Relaxed structures: Fe2PtNi

A uniaxial stress strained Fe2PtNi along [010]. Positive strain is tensile. Indices refer to the conventional cell of the ordered crystal (P2/m). On the hexagonal axes of the simpler crystal in which Ni and Pt aren't told apart, [010] is of the type <11-20>. The atoms and the rest of the lattice relaxed, so that the only stress is the imposed one.

Fe2PtNi (P2/m), -1.5% uniaxial strain along [010], spin-polarized, relaxed in PBE:
{"group": "P2/m", "cell": {"a": 4.5, "b": 2.623, "c": 4.555, "beta": 109.0}, "sites": [["Fe", "1f", 0, 0.5, 0.5], ["Fe", "1g", 0.5, 0, 0.5], ["Ni", "1e", 0.5, 0.5, 0], ["Pt", "1a", 0, 0, 0]]}

Fe2PtNi (P2/m), +1.5% uniaxial strain along [010], spin-polarized, relaxed in PBE:
{"group": "P2/m", "cell": {"a": 4.44, "b": 2.703, "c": 4.498, "beta": 107.8}, "sites": [["Fe", "1f", 0, 0.5, 0.5], ["Fe", "1g", 0.5, 0, 0.5], ["Ni", "1e", 0.5, 0.5, 0], ["Pt", "1a", 0, 0, 0]]}

Fe2PtNi (P2/m), +3% uniaxial strain along [010], spin-polarized, relaxed in PBE:
{"group": "P2/m", "cell": {"a": 4.409, "b": 2.743, "c": 4.464, "beta": 107.0}, "sites": [["Fe", "1f", 0, 0.5, 0.5], ["Fe", "1g", 0.5, 0, 0.5], ["Ni", "1e", 0.5, 0.5, 0], ["Pt", "1a", 0, 0, 0]]}

Fe2PtNi (P2/m), +3% uniaxial strain along [010], other dimensions held, spin-polarized, relaxed in PBE:
{"group": "P2/m", "cell": {"a": 4.47, "b": 2.743, "c": 4.528, "beta": 108.43}, "sites": [["Fe", "1f", 0, 0.5, 0.5], ["Fe", "1g", 0.5, 0, 0.5], ["Ni", "1e", 0.5, 0.5, 0], ["Pt", "1a", 0, 0, 0]]}
